Relaxed structures: V2Pd5

Films of V2Pd5 with (001) faces were cut to different thicknesses. Each has the bulk's composition, and bare surfaces. Indices refer to the conventional cell of the ordered crystal (C2/c). On the hexagonal axes of the simpler crystal in which V and Pd aren't told apart, (001) is of the type {11-23}. The in-plane lattice was held at the bulk's, and all atoms relaxed.

The (001) surface of V2Pd5 (C2/c), 3.5 Å film, spin-polarized, relaxed in PBEsol:
7
Lattice="4.6659 0 0 -2.333 6.0619 0 0 0 15.8878" pbc="T T F"
Pd 1.498 1.805 6.537
V -1.499 5.421 7.121
Pd -0.824 2.942 7.489
Pd 3.303 0.399 7.944
Pd 1.509 3.918 8.399
V 0.834 1.439 8.767
Pd -0.835 5.056 9.351

The (001) surface of V2Pd5 (C2/c), 7.0 Å film, spin-polarized, relaxed in PBEsol:
14
Lattice="4.6659 0 0 -2.333 6.0619 0 0 0 19.3707" pbc="T T F"
Pd 1.378 1.754 6.649
V -1.468 5.495 7.268
Pd -0.841 3.015 7.382
Pd 3.31 0.374 7.781
Pd 1.507 3.912 8.389
V 0.741 1.405 9.066
Pd -0.752 4.939 9.481
Pd 3.085 2.188 9.89
V 1.592 5.722 10.305
Pd 0.826 3.214 10.982
Pd 1.355 0.69 11.589
Pd -1.492 4.111 11.989
V 3.801 1.631 12.102
Pd 0.955 5.372 12.721

The (001) surface of V2Pd5 (C2/c), 10.4 Å film, spin-polarized, relaxed in PBEsol:
21
Lattice="4.6659 0 0 -2.333 6.0619 0 0 0 22.8537" pbc="T T F"
Pd 1.41 1.766 6.631
V -1.47 5.483 7.2
Pd -0.824 2.991 7.419
Pd 3.317 0.374 7.813
Pd 1.531 3.922 8.394
V 0.771 1.454 9.009
Pd -0.772 4.948 9.438
Pd 3.145 2.135 9.977
V 1.551 5.709 10.375
Pd 0.779 3.215 10.908
Pd 1.443 0.665 11.427
Pd -1.554 4.177 11.945
V 3.884 1.683 12.479
Pd 0.812 5.257 12.877
Pd 1.561 2.445 13.416
V -1.562 5.939 13.844
Pd -0.802 3.471 14.46
Pd 3.317 0.957 15.04
Pd 1.508 4.401 15.435
V 0.863 1.909 15.654
Pd -0.923 5.626 16.223
